Relaxed structures: Ba2Au4ZnGaIn2

In Ba2Au4ZnGaIn2, every Ba atom was replaced by Ca, Sr, La or Eu. Each began in the structure of Ba2Au4ZnGaIn2, and the atoms and the lattice relaxed within its symmetry.

Ba2Au4ZnGaIn2 (C222), relaxed in PBEsol (our DFT code):
{"group": "C222", "cell": {"a": 6.351, "b": 11.774, "c": 6.4}, "sites": [["Au", "8l", 0.2474, 0.3684, 0.2525], ["Ba", "4k", 0.25, 0.25, 0.753], ["Ga", "2c", 0, 0.5, 0.5], ["In", "2b", 0, 0.5, 0], ["In", "2d", 0, 0, 0.5], ["Zn", "2a", 0, 0, 0]]}

Ba2Au4ZnGaIn2 (C222), relaxed in SOGGA (VASP):
{"group": "C222", "cell": {"a": 6.324, "b": 11.732, "c": 6.347}, "sites": [["Au", "8l", 0.2472, 0.1322, 0.2472], ["Ba", "4k", 0.25, 0.25, 0.7469], ["Ga", "2a", 0, 0, 0], ["In", "2b", 0, 0.5, 0], ["In", "2d", 0, 0, 0.5], ["Zn", "2c", 0, 0.5, 0.5]]}

Ba2Au4ZnGaIn2 (C222), relaxed in HISS (our DFT code):
{"group": "C222", "cell": {"a": 6.429, "b": 11.913, "c": 6.506}, "sites": [["Au", "8l", 0.2456, 0.3705, 0.2541], ["Ba", "4k", 0.25, 0.25, 0.7533], ["Ga", "2c", 0, 0.5, 0.5], ["In", "2b", 0, 0.5, 0], ["In", "2d", 0, 0, 0.5], ["Zn", "2a", 0, 0, 0]]}

Ba2Au4ZnGaIn2 (C222), relaxed in AM05 (SIESTA):
{"group": "C222", "cell": {"a": 6.339, "b": 12.127, "c": 6.336}, "sites": [["Au", "8l", 0.2499, 0.3645, 0.2504], ["Ba", "4k", 0.25, 0.25, 0.7522], ["Ga", "2c", 0, 0.5, 0.5], ["In", "2b", 0, 0.5, 0], ["In", "2d", 0, 0, 0.5], ["Zn", "2a", 0, 0, 0]]}

Ca2Au4ZnGaIn2 (C222), relaxed in SOGGA (VASP):
{"group": "C222", "cell": {"a": 5.819, "b": 12.419, "c": 5.861}, "sites": [["Au", "8l", 0.2467, 0.1426, 0.2472], ["Ca", "4k", 0.25, 0.25, 0.7469], ["Ga", "2a", 0, 0, 0], ["In", "2b", 0, 0.5, 0], ["In", "2d", 0, 0, 0.5], ["Zn", "2c", 0, 0.5, 0.5]]}

Ca2Au4ZnGaIn2 (C222), relaxed in r2SCAN (our DFT code):
{"group": "C222", "cell": {"a": 5.9, "b": 12.475, "c": 5.952}, "sites": [["Au", "8l", 0.2471, 0.3584, 0.2523], ["Ca", "4k", 0.25, 0.25, 0.753], ["Ga", "2c", 0, 0.5, 0.5], ["In", "2b", 0, 0.5, 0], ["In", "2d", 0, 0, 0.5], ["Zn", "2a", 0, 0, 0]]}

Ca2Au4ZnGaIn2 (C222), relaxed in HSE06 (our DFT code):
{"group": "C222", "cell": {"a": 5.921, "b": 12.594, "c": 5.977}, "sites": [["Au", "8l", 0.2443, 0.1421, 0.2454], ["Ca", "4k", 0.25, 0.25, 0.7459], ["Ga", "2a", 0, 0, 0], ["In", "2b", 0, 0.5, 0], ["In", "2d", 0, 0, 0.5], ["Zn", "2c", 0, 0.5, 0.5]]}

Ca2Au4ZnGaIn2 (C222), relaxed in HISS (our DFT code):
{"group": "C222", "cell": {"a": 5.912, "b": 12.569, "c": 5.966}, "sites": [["Au", "8l", 0.2438, 0.3583, 0.2551], ["Ca", "4k", 0.25, 0.25, 0.7543], ["Ga", "2c", 0, 0.5, 0.5], ["In", "2b", 0, 0.5, 0], ["In", "2d", 0, 0, 0.5], ["Zn", "2a", 0, 0, 0]]}

Sr2Au4ZnGaIn2 (C222), relaxed in SOGGA (VASP):
{"group": "C222", "cell": {"a": 6.097, "b": 11.975, "c": 6.129}, "sites": [["Au", "8l", 0.2476, 0.3631, 0.252], ["Ga", "2c", 0, 0.5, 0.5], ["In", "2b", 0, 0.5, 0], ["In", "2d", 0, 0, 0.5], ["Sr", "4k", 0.25, 0.25, 0.7524], ["Zn", "2a", 0, 0, 0]]}

Sr2Au4ZnGaIn2 (C222), relaxed in r2SCAN (our DFT code):
{"group": "C222", "cell": {"a": 6.187, "b": 12.043, "c": 6.229}, "sites": [["Au", "8l", 0.2474, 0.1354, 0.248], ["Ga", "2a", 0, 0, 0], ["In", "2b", 0, 0.5, 0], ["In", "2d", 0, 0, 0.5], ["Sr", "4k", 0.25, 0.25, 0.7474], ["Zn", "2c", 0, 0.5, 0.5]]}

Sr2Au4ZnGaIn2 (C222), relaxed in HSE06 (our DFT code):
{"group": "C222", "cell": {"a": 6.201, "b": 12.197, "c": 6.229}, "sites": [["Au", "8l", 0.2461, 0.3636, 0.2532], ["Ga", "2c", 0, 0.5, 0.5], ["In", "2b", 0, 0.5, 0], ["In", "2d", 0, 0, 0.5], ["Sr", "4k", 0.25, 0.25, 0.7525], ["Zn", "2a", 0, 0, 0]]}

Sr2Au4ZnGaIn2 (C222), relaxed in HISS (our DFT code):
{"group": "C222", "cell": {"a": 6.187, "b": 12.166, "c": 6.223}, "sites": [["Au", "8l", 0.2455, 0.136, 0.2462], ["Ga", "2a", 0, 0, 0], ["In", "2b", 0, 0.5, 0], ["In", "2d", 0, 0, 0.5], ["Sr", "4k", 0.25, 0.25, 0.7471], ["Zn", "2c", 0, 0.5, 0.5]]}

La2Au4ZnGaIn2 (C222), relaxed in SOGGA (VASP):
{"group": "C222", "cell": {"a": 5.949, "b": 12.294, "c": 5.924}, "sites": [["Au", "8l", 0.2493, 0.3589, 0.2508], ["Ga", "2c", 0, 0.5, 0.5], ["In", "2b", 0, 0.5, 0], ["In", "2d", 0, 0, 0.5], ["La", "4k", 0.25, 0.25, 0.7521], ["Zn", "2a", 0, 0, 0]]}

La2Au4ZnGaIn2 (C222), relaxed in r2SCAN (our DFT code):
{"group": "C222", "cell": {"a": 6.127, "b": 12.159, "c": 6.066}, "sites": [["Au", "8l", 0.2494, 0.3621, 0.2506], ["Ga", "2c", 0, 0.5, 0.5], ["In", "2b", 0, 0.5, 0], ["In", "2d", 0, 0, 0.5], ["La", "4k", 0.25, 0.25, 0.7518], ["Zn", "2a", 0, 0, 0]]}

La2Au4ZnGaIn2 (C222), relaxed in HSE06 (our DFT code):
{"group": "C222", "cell": {"a": 6.036, "b": 12.544, "c": 6.003}, "sites": [["Au", "8l", 0.2476, 0.3591, 0.2522], ["Ga", "2c", 0, 0.5, 0.5], ["In", "2b", 0, 0.5, 0], ["In", "2d", 0, 0, 0.5], ["La", "4k", 0.25, 0.25, 0.7528], ["Zn", "2a", 0, 0, 0]]}

La2Au4ZnGaIn2 (C222), relaxed in HISS (our DFT code):
{"group": "C222", "cell": {"a": 6.031, "b": 12.503, "c": 5.996}, "sites": [["Au", "8l", 0.2471, 0.3596, 0.2528], ["Ga", "2c", 0, 0.5, 0.5], ["In", "2b", 0, 0.5, 0], ["In", "2d", 0, 0, 0.5], ["La", "4k", 0.25, 0.25, 0.753], ["Zn", "2a", 0, 0, 0]]}

La2Au4ZnGaIn2 (C222), relaxed in AM05 (SIESTA):
{"group": "C222", "cell": {"a": 5.961, "b": 12.544, "c": 5.942}, "sites": [["Au", "8l", 0.2483, 0.1427, 0.2485], ["Ga", "2c", 0, 0.5, 0.5], ["In", "2b", 0, 0.5, 0], ["In", "2d", 0, 0, 0.5], ["La", "4k", 0.25, 0.25, 0.7515], ["Zn", "2a", 0, 0, 0]]}

Eu2Au4ZnGaIn2 (C222), spin-polarized, relaxed in SOGGA (VASP):
{"group": "C222", "cell": {"a": 5.883, "b": 12.313, "c": 5.918}, "sites": [["Au", "8l", 0.2481, 0.1414, 0.2483], ["Eu", "4k", 0.25, 0.25, 0.7478], ["Ga", "2a", 0, 0, 0], ["In", "2b", 0, 0.5, 0], ["In", "2d", 0, 0, 0.5], ["Zn", "2c", 0, 0.5, 0.5]]}

Eu2Au4ZnGaIn2 (C222), spin-polarized, relaxed in r2SCAN (our DFT code):
{"group": "C222", "cell": {"a": 6.061, "b": 12.222, "c": 6.084}, "sites": [["Au", "8l", 0.2481, 0.3616, 0.2515], ["Eu", "4k", 0.25, 0.25, 0.7524], ["Ga", "2c", 0, 0.5, 0.5], ["In", "2b", 0, 0.5, 0], ["In", "2d", 0, 0, 0.5], ["Zn", "2a", 0, 0, 0]]}

Eu2Au4ZnGaIn2 (C222), spin-polarized, relaxed in HSE06 (our DFT code):
{"group": "C222", "cell": {"a": 6.156, "b": 12.246, "c": 6.169}, "sites": [["Au", "8l", 0.2458, 0.1374, 0.2464], ["Eu", "4k", 0.25, 0.25, 0.7469], ["Ga", "2a", 0, 0, 0], ["In", "2b", 0, 0.5, 0], ["In", "2d", 0, 0, 0.5], ["Zn", "2c", 0, 0.5, 0.5]]}

Eu2Au4ZnGaIn2 (C222), spin-polarized, relaxed in HISS (our DFT code):
{"group": "C222", "cell": {"a": 6.148, "b": 12.212, "c": 6.163}, "sites": [["Au", "8l", 0.2454, 0.1369, 0.2461], ["Eu", "4k", 0.25, 0.25, 0.7468], ["Ga", "2a", 0, 0, 0], ["In", "2b", 0, 0.5, 0], ["In", "2d", 0, 0, 0.5], ["Zn", "2c", 0, 0.5, 0.5]]}

Ca2Au4ZnGaIn2 (C222), held on the lattice of Ba2Au4ZnGaIn2, relaxed in PBEsol (our DFT code):
{"group": "C222", "cell": {"a": 6.351, "b": 11.774, "c": 6.401}, "sites": [["Au", "8l", 0.2471, 0.1338, 0.2481], ["Ca", "4k", 0.25, 0.25, 0.744], ["Ga", "2a", 0, 0, 0], ["In", "2b", 0, 0.5, 0], ["In", "2d", 0, 0, 0.5], ["Zn", "2c", 0, 0.5, 0.5]]}

Ca2Au4ZnGaIn2 (C222), held on the lattice of Ba2Au4ZnGaIn2, relaxed in SOGGA (VASP):
{"group": "C222", "cell": {"a": 6.324, "b": 11.731, "c": 6.347}, "sites": [["Au", "8l", 0.2468, 0.3659, 0.2524], ["Ca", "4k", 0.25, 0.25, 0.755], ["Ga", "2c", 0, 0.5, 0.5], ["In", "2b", 0, 0.5, 0], ["In", "2d", 0, 0, 0.5], ["Zn", "2a", 0, 0, 0]]}

Ca2Au4ZnGaIn2 (C222), held on the lattice of Ba2Au4ZnGaIn2, relaxed in r2SCAN (our DFT code):
{"group": "C222", "cell": {"a": 6.431, "b": 11.821, "c": 6.503}, "sites": [["Au", "8l", 0.2476, 0.1321, 0.2487], ["Ca", "4k", 0.25, 0.25, 0.7434], ["Ga", "2a", 0, 0, 0], ["In", "2b", 0, 0.5, 0], ["In", "2d", 0, 0, 0.5], ["Zn", "2c", 0, 0.5, 0.5]]}

Ca2Au4ZnGaIn2 (C222), held on the lattice of Ba2Au4ZnGaIn2, relaxed in HSE06 (our DFT code):
{"group": "C222", "cell": {"a": 6.428, "b": 12.001, "c": 6.497}, "sites": [["Au", "8l", 0.2454, 0.1336, 0.2466], ["Ca", "4k", 0.25, 0.25, 0.7453], ["Ga", "2a", 0, 0, 0], ["In", "2b", 0, 0.5, 0], ["In", "2d", 0, 0, 0.5], ["Zn", "2c", 0, 0.5, 0.5]]}

Ca2Au4ZnGaIn2 (C222), held on the lattice of Ba2Au4ZnGaIn2, relaxed in HISS (our DFT code):
{"group": "C222", "cell": {"a": 6.434, "b": 11.906, "c": 6.509}, "sites": [["Au", "8l", 0.2453, 0.1323, 0.2463], ["Ca", "4k", 0.25, 0.25, 0.7461], ["Ga", "2a", 0, 0, 0], ["In", "2b", 0, 0.5, 0], ["In", "2d", 0, 0, 0.5], ["Zn", "2c", 0, 0.5, 0.5]]}
